Relaxed structures: Ti5Ta

In Ti5Ta, every Ta atom was replaced by Hf or W. Each began in the structure of Ti5Ta, and the atoms and the lattice relaxed within its symmetry.

Ti5Hf (Amm2), relaxed in PBEsol (VASP):
{"group": "Amm2", "cell": {"a": 4.649, "b": 2.957, "c": 15.274}, "sites": [["Hf", "2b", 0.5, 0, 0.4567], ["Ti", "2a", 0, 0, 0.0146], ["Ti", "2a", 0, 0, 0.3405], ["Ti", "2a", 0, 0, 0.6771], ["Ti", "2b", 0.5, 0, 0.1257], ["Ti", "2b", 0.5, 0, 0.7853]]}

Ti5W (Amm2), relaxed in PBEsol (VASP):
{"group": "Amm2", "cell": {"a": 4.417, "b": 3.211, "c": 13.738}, "sites": [["Ti", "2a", 0, 0, 0.3322], ["Ti", "2a", 0, 0, 0.6644], ["Ti", "2a", 0, 0, 0.9925], ["Ti", "2b", 0.5, 0, 0.1297], ["Ti", "2b", 0.5, 0, 0.81], ["W", "2b", 0.5, 0, 0.471]]}

Ti5Hf (Amm2), held on the lattice of Ti5Ta, relaxed in r2SCAN (VASP):
{"group": "Amm2", "cell": {"a": 4.684, "b": 3.005, "c": 14.897}, "sites": [["Hf", "2b", 0.5, 0, 0.4588], ["Ti", "2a", 0, 0, 0.0117], ["Ti", "2a", 0, 0, 0.3389], ["Ti", "2a", 0, 0, 0.6749], ["Ti", "2b", 0.5, 0, 0.1277], ["Ti", "2b", 0.5, 0, 0.7879]]}

Ti5Hf (Amm2), held on the lattice of Ti5Ta, relaxed in PBEsol (VASP):
{"group": "Amm2", "cell": {"a": 4.602, "b": 3.0, "c": 14.63}, "sites": [["Hf", "2b", 0.5, 0, 0.4598], ["Ti", "2a", 0, 0, 0.0109], ["Ti", "2a", 0, 0, 0.3376], ["Ti", "2a", 0, 0, 0.6739], ["Ti", "2b", 0.5, 0, 0.1292], ["Ti", "2b", 0.5, 0, 0.7886]]}
